Relaxed structures: WMo2Ge3Si3

In WMo2Ge3Si3, one Mo atom in 6 (next to 6 Ge and 4 Si) was replaced by V, Mn or Nb. All runs used one cell of 27 atoms, in which the atoms and the lattice relaxed.

WMo2Ge3Si3 (Cm), relaxed in PBEsol:
{"group": "Cm", "cell": {"a": 8.624, "b": 3.247, "c": 9.756, "beta": 112.06}, "sites": [["Ge", "2a", 0.1637, 0.5, 0.2179], ["Ge", "2a", 0.1661, 0.5, 0.8896], ["Ge", "2a", 0.3349, 0, 0.4468], ["Mo", "2a", 0.4969, 0.5, 0.9983], ["Mo", "2a", 0.4999, 0.5, 0.3335], ["Si", "2a", 0.1629, 0.5, 0.5574], ["Si", "2a", 0.3359, 0, 0.7761], ["Si", "2a", 0.3397, 0, 0.1134], ["W", "2a", 0.4999, 0.5, 0.6671]]}

WMo2Ge3Si3 (Cm), relaxed in HSE12s:
{"group": "Cm", "cell": {"a": 8.589, "b": 3.246, "c": 9.742, "beta": 112.12}, "sites": [["Ge", "2a", 0.163, 0.5, 0.2177], ["Ge", "2a", 0.1654, 0.5, 0.8893], ["Ge", "2a", 0.3355, 0, 0.447], ["Mo", "2a", 0.4967, 0.5, 0.9983], ["Mo", "2a", 0.4998, 0.5, 0.3334], ["Si", "2a", 0.162, 0.5, 0.557], ["Si", "2a", 0.3368, 0, 0.7767], ["Si", "2a", 0.3408, 0, 0.1136], ["W", "2a", 0.4999, 0.5, 0.6671]]}

WMo2Ge3Si3 (Cm), relaxed in HSE06:
{"group": "Cm", "cell": {"a": 8.608, "b": 3.252, "c": 9.762, "beta": 112.12}, "sites": [["Ge", "2a", 0.1631, 0.5, 0.2177], ["Ge", "2a", 0.1654, 0.5, 0.8893], ["Ge", "2a", 0.3355, 0, 0.447], ["Mo", "2a", 0.4968, 0.5, 0.9983], ["Mo", "2a", 0.4998, 0.5, 0.3334], ["Si", "2a", 0.1621, 0.5, 0.557], ["Si", "2a", 0.3368, 0, 0.7766], ["Si", "2a", 0.3407, 0, 0.1136], ["W", "2a", 0.4999, 0.5, 0.6671]]}

V substituting for Mo (next to 6 Ge and 4 Si) in WMo2Ge3Si3 (Cm), 1 in 6, relaxed in PBEsol:
27
Lattice="-4.3101 -4.8593 -0.0032 4.3101 -4.8593 0.0032 -3.6462 0 9.0198" pbc="T T T"
Si -1.796 -8.108 1.044
Si -1.789 -4.859 1.021
Si -1.796 -1.611 1.044
Ge 0.6 -8.118 1.978
Ge 0.649 -4.859 1.97
Ge 0.6 -1.601 1.978
Mo -1.217 -6.473 3.01
V 3.092 -4.859 3.012
Mo -1.217 -3.246 3.01
Ge -3.035 -8.118 4.015
Ge -3.086 -4.859 4.023
Ge -3.035 -1.601 4.015
Si -0.628 -8.106 5.007
Si -0.633 -4.859 5.029
Si -0.628 -1.612 5.007
W -2.435 -6.48 6.017
W -2.435 -3.239 6.017
W -2.435 0 6.024
Si -4.248 -8.092 6.991
Si -4.248 -4.859 7
Si -4.248 -1.627 6.991
Ge -1.807 -8.092 8.034
Ge -1.807 -4.859 8.026
Ge -1.807 -1.626 8.034
Mo -3.665 -6.481 9.004
Mo 0.647 -4.859 8.998
Mo -3.665 -3.238 9.004

V substituting for Mo (next to 6 Ge and 4 Si) in WMo2Ge3Si3 (Cm), 1 in 6, relaxed in HSE12s:
27
Lattice="-4.2943 -4.8524 0.0017 4.2943 -4.8524 -0.0017 -3.643 0 9.0066" pbc="T T T"
Si -1.778 -4.852 1.024
Si -1.782 -8.102 1.054
Si -1.782 -1.603 1.054
Ge 0.592 -8.109 1.973
Ge 0.636 -4.852 1.961
Ge 0.592 -1.596 1.973
Mo -1.217 -6.46 3.004
V 3.076 -4.852 3.002
Mo -1.217 -3.245 3.004
Ge -3.025 -8.109 4.009
Ge -3.072 -4.852 4.02
Ge -3.025 -1.596 4.009
Si -0.638 -8.1 4.989
Si -0.64 -4.852 5.017
Si -0.638 -1.604 4.989
W -2.434 -6.471 6.006
W -2.434 -3.234 6.006
W -2.434 0 6.018
Si -4.236 -8.08 6.986
Si -4.236 -4.852 6.995
Si -4.236 -1.625 6.986
Ge -1.814 -8.08 8.021
Ge -1.813 -4.852 8.013
Ge -1.814 -1.625 8.021
Mo -3.662 -6.471 8.992
Mo 0.634 -4.852 8.977
Mo -3.662 -3.233 8.992

V substituting for Mo (next to 6 Ge and 4 Si) in WMo2Ge3Si3 (Cm), 1 in 6, relaxed in HSE06:
27
Lattice="-4.304 -4.8628 0.0008 4.304 -4.8628 -0.0008 -3.6496 0 9.024" pbc="T T T"
Si -1.782 -4.863 1.026
Si -1.787 -8.118 1.054
Si -1.787 -1.608 1.054
Ge 0.594 -8.126 1.977
Ge 0.641 -4.863 1.966
Ge 0.594 -1.6 1.977
Mo -1.219 -6.475 3.01
V 3.084 -4.863 3.008
Mo -1.219 -3.251 3.01
Ge -3.031 -8.125 4.017
Ge -3.08 -4.863 4.028
Ge -3.031 -1.6 4.017
Si -0.638 -8.116 5.001
Si -0.641 -4.863 5.028
Si -0.638 -1.609 5.001
W -2.438 -6.485 6.018
W -2.438 -3.241 6.018
W -2.438 0 6.029
Si -4.244 -8.098 6.999
Si -4.245 -4.863 7.008
Si -4.244 -1.628 6.999
Ge -1.816 -8.098 8.037
Ge -1.815 -4.863 8.029
Ge -1.816 -1.628 8.037
Mo -3.669 -6.485 9.009
Mo 0.637 -4.863 8.996
Mo -3.669 -3.24 9.009

Mn substituting for Mo (next to 6 Ge and 4 Si) in WMo2Ge3Si3 (Cm), 1 in 6, spin-polarized, relaxed in PBEsol:
27
Lattice="-4.2933 -4.8579 0.0014 4.2933 -4.8579 -0.0014 -3.6416 0 9.0091" pbc="T T T"
Mo -0.013 -6.477 -0.001
Mo -0.013 -3.238 -0.001
Si -1.79 -8.113 1.05
Si -1.795 -4.858 1.014
Si -1.79 -1.603 1.05
Ge 0.587 -8.12 1.983
Ge 0.637 -4.858 1.968
Ge 0.587 -1.596 1.983
Mo -1.214 -6.464 3.005
Mn 3.078 -4.858 2.998
Mo -1.214 -3.252 3.005
Ge -3.016 -8.122 4.005
Ge -3.077 -4.858 4.018
Ge -3.016 -1.593 4.005
Si -0.629 -8.104 4.998
Si -0.627 -4.858 5.026
Si -0.629 -1.612 4.998
W -2.439 -6.476 5.996
W -6.72 -4.858 6.016
W -2.439 -3.24 5.996
Si -4.238 -8.089 6.985
Si -4.239 -4.858 6.995
Si -4.238 -1.627 6.985
Ge -1.809 -8.087 8.021
Ge -1.812 -4.858 8.01
Ge -1.809 -1.629 8.021
Mo 0.63 -4.858 8.986

Mn substituting for Mo (next to 6 Ge and 4 Si) in WMo2Ge3Si3 (Cm), 1 in 6, spin-polarized, relaxed in HSE12s (doubtful):
27
Lattice="-4.3017 -4.8847 0.0044 4.3017 -4.8847 -0.0044 -3.655 0 9.0671" pbc="T T T"
Si -1.775 -8.118 1.006
Si -1.785 -4.885 1.016
Si -1.775 -1.651 1.006
Ge 0.614 -8.123 1.955
Ge 0.619 -4.885 1.956
Ge 0.614 -1.646 1.955
Mo -1.218 -6.496 3.025
Mn 3.079 -4.885 3.025
Mo -1.218 -3.273 3.025
Ge -3.053 -8.125 4.071
Ge -3.064 -4.885 4.065
Ge -3.053 -1.645 4.071
Si -0.649 -8.11 5.08
Si -0.646 -4.885 5.062
Si -0.649 -1.659 5.08
W -2.451 -6.509 6.055
W -2.451 -3.261 6.055
W -2.446 0 6.065
Si -4.25 -8.131 7.044
Si -4.249 -4.885 7.047
Si -4.25 -1.638 7.044
Ge -1.82 -8.132 8.061
Ge -1.822 -4.885 8.062
Ge -1.82 -1.637 8.061
Mo -3.67 -6.511 9.044
Mo 0.636 -4.885 9.019
Mo -3.67 -3.258 9.044

Mn substituting for Mo (next to 6 Ge and 4 Si) in WMo2Ge3Si3 (Cm), 1 in 6, spin-polarized, relaxed in HSE06 (doubtful):
27
Lattice="-4.3066 -4.8845 0.0032 4.3066 -4.8845 -0.0032 -3.6567 0 9.0638" pbc="T T T"
Si -1.779 -8.133 1.027
Si -1.787 -4.884 1.017
Si -1.779 -1.636 1.027
Ge 0.606 -8.137 1.966
Ge 0.625 -4.884 1.96
Ge 0.606 -1.632 1.966
Mo -1.218 -6.491 3.024
Mo -1.218 -3.278 3.024
Mn -1.222 0 3.029
Ge -3.047 -8.137 4.059
Ge -3.07 -4.884 4.06
Ge -3.047 -1.632 4.059
Si -0.648 -8.126 5.056
Si -0.644 -4.884 5.06
Si -0.648 -1.643 5.056
W -2.452 -6.511 6.048
W -2.452 -3.258 6.048
W -2.447 0 6.066
Si -4.253 -8.129 7.037
Si -4.252 -4.884 7.043
Si -4.253 -1.64 7.037
Ge -1.82 -8.13 8.062
Ge -1.821 -4.884 8.059
Ge -1.82 -1.639 8.062
Mo -3.671 -6.513 9.046
Mo 0.639 -4.884 9.014
Mo -3.671 -3.256 9.046

Nb substituting for Mo (next to 6 Ge and 4 Si) in WMo2Ge3Si3 (Cm), 1 in 6, relaxed in PBEsol:
27
Lattice="-4.3311 -4.8786 -0.0036 4.3311 -4.8786 0.0036 -3.6633 0 9.0604" pbc="T T T"
Si -1.8 -8.117 1.013
Si -1.796 -4.879 1.028
Si -1.8 -1.64 1.013
Ge 0.63 -8.122 1.964
Ge 0.624 -4.879 1.967
Ge 0.63 -1.635 1.964
Mo -1.223 -6.5 3.023
Mo -1.223 -3.257 3.023
Nb -1.223 0 3.024
Ge -3.078 -8.121 4.056
Ge -3.069 -4.879 4.053
Ge -3.078 -1.636 4.056
Si -0.634 -8.121 5.064
Si -0.637 -4.879 5.052
Si -0.634 -1.636 5.064
W -2.444 -6.505 6.056
W 1.878 -4.879 6.059
W -2.444 -3.252 6.056
Si -4.267 -8.131 7.03
Si -4.266 -4.879 7.031
Si -4.267 -1.627 7.03
Ge -1.816 -4.879 8.065
Ge -6.148 -3.253 8.058
Ge -1.817 -1.626 8.062
Mo -3.685 -6.506 9.032
Mo 0.656 -4.879 9.033
Mo -3.685 -3.251 9.032

Nb substituting for Mo (next to 6 Ge and 4 Si) in WMo2Ge3Si3 (Cm), 1 in 6, relaxed in HSE12s:
27
Lattice="-4.3158 -4.8756 0.0008 4.3158 -4.8756 -0.0008 -3.6596 0 9.0496" pbc="T T T"
Si -1.788 -8.111 1.015
Si -1.784 -4.876 1.031
Si -1.788 -1.64 1.015
Ge 0.624 -8.116 1.957
Ge 0.617 -4.876 1.961
Ge 0.624 -1.635 1.957
Mo -1.223 -6.496 3.018
Nb 3.093 -4.876 3.018
Mo -1.223 -3.255 3.018
Ge -3.058 -4.876 4.05
Ge -3.07 -8.115 4.054
Ge -3.07 -1.636 4.054
Si -0.645 -4.876 5.041
Si -0.642 -8.115 5.054
Si -0.642 -1.636 5.054
W -2.441 -6.502 6.048
W 1.865 -4.876 6.046
W -2.441 -3.25 6.048
Si -4.255 -8.126 7.028
Si -4.254 -4.876 7.029
Si -4.255 -1.625 7.028
Ge -1.823 -8.127 8.051
Ge -1.822 -4.876 8.053
Ge -1.823 -1.624 8.051
Mo -3.683 -6.502 9.022
Mo 0.644 -4.876 9.018
Mo -3.683 -3.249 9.022

Nb substituting for Mo (next to 6 Ge and 4 Si) in WMo2Ge3Si3 (Cm), 1 in 6, relaxed in HSE06:
27
Lattice="-4.3252 -4.8848 0.0002 4.3252 -4.8848 -0.0002 -3.6661 0 9.066" pbc="T T T"
Si -1.792 -8.127 1.018
Si -1.788 -4.885 1.033
Si -1.792 -1.643 1.018
Ge 0.626 -8.132 1.962
Ge 0.619 -4.885 1.965
Ge 0.626 -1.638 1.962
Mo -1.225 -6.508 3.024
Nb 3.1 -4.885 3.024
Mo -1.225 -3.262 3.024
Ge -3.076 -8.131 4.06
Ge -3.065 -4.885 4.057
Ge -3.076 -1.639 4.06
Si -0.643 -8.131 5.063
Si -0.645 -4.885 5.051
Si -0.643 -1.639 5.063
W -2.446 -6.514 6.059
W 1.87 -4.885 6.058
W -2.446 -3.256 6.059
Si -4.263 -8.141 7.04
Si -4.262 -4.885 7.041
Si -4.263 -1.628 7.04
Ge -1.825 -8.142 8.065
Ge -1.824 -4.885 8.068
Ge -1.825 -1.628 8.065
Mo -3.69 -6.514 9.039
Mo 0.646 -4.885 9.034
Mo -3.69 -3.255 9.039
